Relaxed structures: GaAl4N2P3

In GaAl4N2P3, every P atom was replaced by As or Sb. Each began in the structure of GaAl4N2P3, and the atoms and the lattice relaxed within its symmetry.

GaAl4N2P3 (I-4m2), relaxed in LDA (VASP):
{"group": "I-4m2", "cell": {"a": 3.562, "c": 24.273}, "sites": [["Al", "4e", 0, 0, 0.1179], ["Al", "4e", 0, 0, 0.3094], ["Ga", "2b", 0, 0, 0.5], ["N", "4f", 0, 0.5, 0.6539], ["P", "2c", 0, 0.5, 0.25], ["P", "4f", 0, 0.5, 0.0582]]}

GaAl4N2P3 (I-4m2), relaxed in SG4 (VASP):
{"group": "I-4m2", "cell": {"a": 3.582, "c": 24.218}, "sites": [["Al", "4e", 0, 0, 0.1187], ["Al", "4e", 0, 0, 0.3097], ["Ga", "2b", 0, 0, 0.5], ["N", "4f", 0, 0.5, 0.6541], ["P", "2c", 0, 0.5, 0.25], ["P", "4f", 0, 0.5, 0.0587]]}

GaAl4N2P3 (I-4m2), relaxed in r2SCAN+SOC (our DFT code):
{"group": "I-4m2", "cell": {"a": 3.579, "c": 24.599}, "sites": [["Al", "4e", 0, 0, 0.1172], ["Al", "4e", 0, 0, 0.3089], ["Ga", "2b", 0, 0, 0.5], ["N", "4f", 0, 0.5, 0.6539], ["P", "2c", 0, 0.5, 0.25], ["P", "4f", 0, 0.5, 0.0582]]}

GaAl4N2P3 (I-4m2), relaxed in PBE0 (our DFT code):
{"group": "I-4m2", "cell": {"a": 3.58, "c": 24.526}, "sites": [["Al", "4e", 0, 0, 0.1177], ["Al", "4e", 0, 0, 0.309], ["Ga", "2b", 0, 0, 0.5], ["N", "4f", 0, 0.5, 0.6541], ["P", "2c", 0, 0.5, 0.25], ["P", "4f", 0, 0.5, 0.0586]]}

GaAl4N2As3 (I-4m2), relaxed in SG4 (VASP):
{"group": "I-4m2", "cell": {"a": 3.671, "c": 24.709}, "sites": [["Al", "4e", 0, 0, 0.1231], ["Al", "4e", 0, 0, 0.3115], ["As", "2c", 0, 0.5, 0.25], ["As", "4f", 0, 0.5, 0.0607], ["Ga", "2b", 0, 0, 0.5], ["N", "4f", 0, 0.5, 0.6552]]}

GaAl4N2As3 (I-4m2), relaxed in PBE0 (our DFT code):
{"group": "I-4m2", "cell": {"a": 3.674, "c": 24.907}, "sites": [["Al", "4e", 0, 0, 0.1211], ["Al", "4e", 0, 0, 0.3106], ["As", "2c", 0, 0.5, 0.25], ["As", "4f", 0, 0.5, 0.0602], ["Ga", "2b", 0, 0, 0.5], ["N", "4f", 0, 0.5, 0.6549]]}

GaAl4N2Sb3 (I-4m2), unstable to distortion according to a learned potential, relaxed in PBEsol (our DFT code):
{"group": "I-4m2", "cell": {"a": 3.658, "c": 28.942}, "sites": [["Al", "4e", 0, 0, 0.1297], ["Al", "4e", 0, 0, 0.3177], ["Ga", "2b", 0, 0, 0.5], ["N", "4f", 0, 0.5, 0.6559], ["Sb", "2c", 0, 0.5, 0.25], ["Sb", "4f", 0, 0.5, 0.062]]}

GaAl4N2Sb3 (I-4m2), unstable to distortion according to a learned potential, relaxed in LDA (VASP):
{"group": "I-4m2", "cell": {"a": 3.635, "c": 28.767}, "sites": [["Al", "4e", 0, 0, 0.1296], ["Al", "4e", 0, 0, 0.3179], ["Ga", "2b", 0, 0, 0.5], ["N", "4f", 0, 0.5, 0.6557], ["Sb", "2c", 0, 0.5, 0.25], ["Sb", "4f", 0, 0.5, 0.0618]]}

GaAl4N2Sb3 (I-4m2), unstable to distortion according to a learned potential, relaxed in SG4 (VASP):
{"group": "I-4m2", "cell": {"a": 3.622, "c": 29.312}, "sites": [["Al", "4e", 0, 0, 0.1313], ["Al", "4e", 0, 0, 0.3179], ["Ga", "2b", 0, 0, 0.5], ["N", "4f", 0, 0.5, 0.6563], ["Sb", "2c", 0, 0.5, 0.25], ["Sb", "4f", 0, 0.5, 0.063]]}

GaAl4N2Sb3 (I-4m2), unstable to distortion according to a learned potential, relaxed in r2SCAN+SOC (our DFT code):
{"group": "I-4m2", "cell": {"a": 3.67, "c": 28.887}, "sites": [["Al", "4e", 0, 0, 0.1295], ["Al", "4e", 0, 0, 0.3176], ["Ga", "2b", 0, 0, 0.5], ["N", "4f", 0, 0.5, 0.6556], ["Sb", "2c", 0, 0.5, 0.25], ["Sb", "4f", 0, 0.5, 0.0616]]}

GaAl4N2Sb3 (I-4m2), unstable to distortion according to a learned potential, relaxed in HSE06 (our DFT code):
{"group": "I-4m2", "cell": {"a": 3.707, "c": 28.289}, "sites": [["Al", "4e", 0, 0, 0.1292], ["Al", "4e", 0, 0, 0.3163], ["Ga", "2b", 0, 0, 0.5], ["N", "4f", 0, 0.5, 0.656], ["Sb", "2c", 0, 0.5, 0.25], ["Sb", "4f", 0, 0.5, 0.0616]]}

GaAl4N2As3 (I-4m2), held on the lattice of GaAl4N2P3, relaxed in r2SCAN (our DFT code):
{"group": "I-4m2", "cell": {"a": 3.58, "c": 24.592}, "sites": [["Al", "4e", 0, 0, 0.1214], ["Al", "4e", 0, 0, 0.3108], ["As", "2c", 0, 0.5, 0.25], ["As", "4f", 0, 0.5, 0.06], ["Ga", "2b", 0, 0, 0.5], ["N", "4f", 0, 0.5, 0.6548]]}

GaAl4N2As3 (I-4m2), held on the lattice of GaAl4N2P3, relaxed in PBEsol (our DFT code):
{"group": "I-4m2", "cell": {"a": 3.585, "c": 24.411}, "sites": [["Al", "4e", 0, 0, 0.1229], ["Al", "4e", 0, 0, 0.3114], ["As", "2c", 0, 0.5, 0.25], ["As", "4f", 0, 0.5, 0.0605], ["Ga", "2b", 0, 0, 0.5], ["N", "4f", 0, 0.5, 0.6551]]}

GaAl4N2As3 (I-4m2), held on the lattice of GaAl4N2P3, relaxed in SG4 (VASP):
{"group": "I-4m2", "cell": {"a": 3.583, "c": 24.215}, "sites": [["Al", "4e", 0, 0, 0.1239], ["Al", "4e", 0, 0, 0.312], ["As", "2c", 0, 0.5, 0.25], ["As", "4f", 0, 0.5, 0.0609], ["Ga", "2b", 0, 0, 0.5], ["N", "4f", 0, 0.5, 0.6553]]}

GaAl4N2As3 (I-4m2), held on the lattice of GaAl4N2P3, relaxed in HSE06 (our DFT code):
{"group": "I-4m2", "cell": {"a": 3.582, "c": 24.519}, "sites": [["Al", "4e", 0, 0, 0.122], ["Al", "4e", 0, 0, 0.3111], ["As", "2c", 0, 0.5, 0.25], ["As", "4f", 0, 0.5, 0.0605], ["Ga", "2b", 0, 0, 0.5], ["N", "4f", 0, 0.5, 0.6551]]}
